Computed properties of Na2TcFCl5 (I4mm)

This crystal was derived from K2TcFCl5 (I4mm) by replacing K by Na.

The geometry is from r2SCAN (our DFT code, 500 eV cutoff) under symmetry constraints. Values from PBEsol (our DFT code) and the machine-learned potential SevenNet-0 follow a separate relaxation.

Computing times, on virtual CPUs of a shared AMD EPYC server
Method | k-points | One run
r2SCAN (our DFT code) | 6×6×6 | 59 s on 1 CPU
r2SCAN (VASP) | 6×6×6 | not given
PBEsol (our DFT code) | 6×6×6 | 36 s on 1 CPU
TASK (VASP) | 6×6×6 | not given
r2SCAN+SOC (our DFT code) | 6×6×6 | 84 s on 2 CPUs
SevenNet-0 | n/a | under 1 s on 1 CPU
One run is the wall time to compute the 9-atom cell from scratch, at fixed geometry with those k-points, plus any analysis of its bands, orbitals and charges, which differs between methods.

A machine-learned potential finds that this structure, once disturbed, distorts and gains at least 70 meV per atom. The density of states is a broadened average over interpolated bands, and can be 20% or more from the value at the Fermi level itself.

data_Na2TcFCl5
_symmetry_space_group_name_H-M 'I4mm'
_symmetry_Int_Tables_number 107
_cell_length_a 7.133
_cell_length_b 7.133
_cell_length_c 7.869
_cell_angle_alpha 90
_cell_angle_beta 90
_cell_angle_gamma 90
loop_
_atom_site_label
_atom_site_fract_x
_atom_site_fract_y
_atom_site_fract_z
F1 0 0 0.5138
Cl1 0 0 0.0368
Cl2 0.265 0.265 0.252
Na1 0 0.5 0.4877
Tc1 0 0 0.7526

At 0 K, PBEsol finds it unstable, with imaginary vibration at the zone centre (down to 68i cm⁻¹).

Property | r2SCAN | PBEsol | SevenNet-0
Formation energy (eV/atom) | −1.476 | −1.314 | −1.378
Volume per atom (Å³) | 22.24 | 21.67 | 24.78
Density of states at E_F (states/eV per atom) | 0.97 | 1.07 | n/a
Highest phonon at Γ (cm⁻¹) | n/a | 562 | 489

It has no band gap in r2SCAN, and the states at the Fermi level are mainly Tc d. The hybrid HSE06 in our DFT code has no result, as its electronic state failed the program's own checks. The hybrid HSEsol in our DFT code has no result, as its electronic state failed the program's own checks.